Cubic MnNbCo4 from first principles

MnNbCo4 was derived from NbCo2 (Fd-3m) by making a 1 + 1 superlattice of Nb and Mn (001) planes.

We optimised the atoms and lattice with plane-wave r2SCAN in VASP, keeping the symmetry. We then ran OFR2 (VASP) on the result. For comparison we relaxed it with PBEsol (GPAW) and the machine-learned potential MACE-MPA-0.

Computing times, on virtual CPUs of a shared Intel Xeon server
Method | k-points | One run
r2SCAN (VASP) | 11×11×11 | not given
r2SCAN (GPAW) | 11×11×11 | 3.3 min on 8 CPUs
PBEsol (GPAW) | 11×11×11 | 1.8 min on 6 CPUs
OFR2 (VASP) | 11×11×11 | not given
SCAN (VASP) | 11×11×11 | not given
RPA@PBEsol (VASP) | n/a | not given
MACE-MPA-0 | n/a | under 1 s on 1 CPU
PBEsol+DMFT (w2dynamics) | 8×8×8 | not given
One run is the wall time to compute the 6-atom cell from scratch, at fixed geometry with those k-points, plus any analysis of its bands, orbitals and charges, which differs between methods. The RPA's time for a cell covers about twenty starts of its program, on the primitive cell and several k-meshes, which count as one run. DMFT's k-points and times are for primitive cells, which can have fewer atoms, and one run covers its bands and all the iterations of its loop.

r2SCAN tends to overstate a metal's moments. The formation energy's elemental references include antiferromagnetic fcc Mn. OFR2 is an orbital-free form of r2SCAN, made for metals, which takes the density's Laplacian in place of the kinetic energy density. The density of states is a broadened average over interpolated bands, and can be 20% or more from the value at the Fermi level itself. The spins were started parallel, and another order may lie lower.

Cubic, F-43m (No. 216), with a = 6.671 Å
Co 16e (0.124, 0.124, 0.124)
Mn 4d (1/4, 1/4, 3/4)
Nb 4b (0, 0, 1/2)

Property | r2SCAN | PBEsol | MACE-MPA-0 | OFR2
Formation energy (eV/atom) | −0.159 | −0.112 | −0.102 | n/a
Spin moment per atom (μB) | 1.53 | 1.19 | n/a | 1.38
Volume per atom (Å³) | 12.37 | 11.84 | 12.37 | n/a
Bulk modulus (GPa) | n/a | n/a | 167 | n/a
Density of states within 0.4 eV of E_F (states/eV per atom) | 0.90 | 1.19 | n/a | 1.07

It has no band gap in r2SCAN, and the states at the Fermi level are mainly Co d. Dynamical mean-field theory (PBEsol+DMFT in w2dynamics; U = 7.3 eV and J = 0.88 eV on Co d; U = 6 eV and J = 0.76 eV on Mn d; U = 3 eV and J = 0.48 eV on Nb d) describes the paramagnet at 600 K. Such results depend on U and J. The paramagnet is a metal whose carriers scatter off the localised d electrons of Mn, so no mass enhancement is given. It has unscreened d moments of up to 3.6 μB.

At 0 K, MACE-MPA-0 finds no imaginary vibration in a supercell of 48 atoms. The RPA's numerical error is about 5 meV per atom in a crystal with a clear gap and 15 in one without (40 in a magnetic metal), or at times three times that, so it doesn't resolve smaller differences. Its formation energies count from magnetic elements whose own energies can be 0.1 to 0.2 eV per atom off. In RPA@PBEsol (VASP), at the r2SCAN geometry and so with some strain energy, this crystal's formation energy from the elements is −0.126 eV/atom.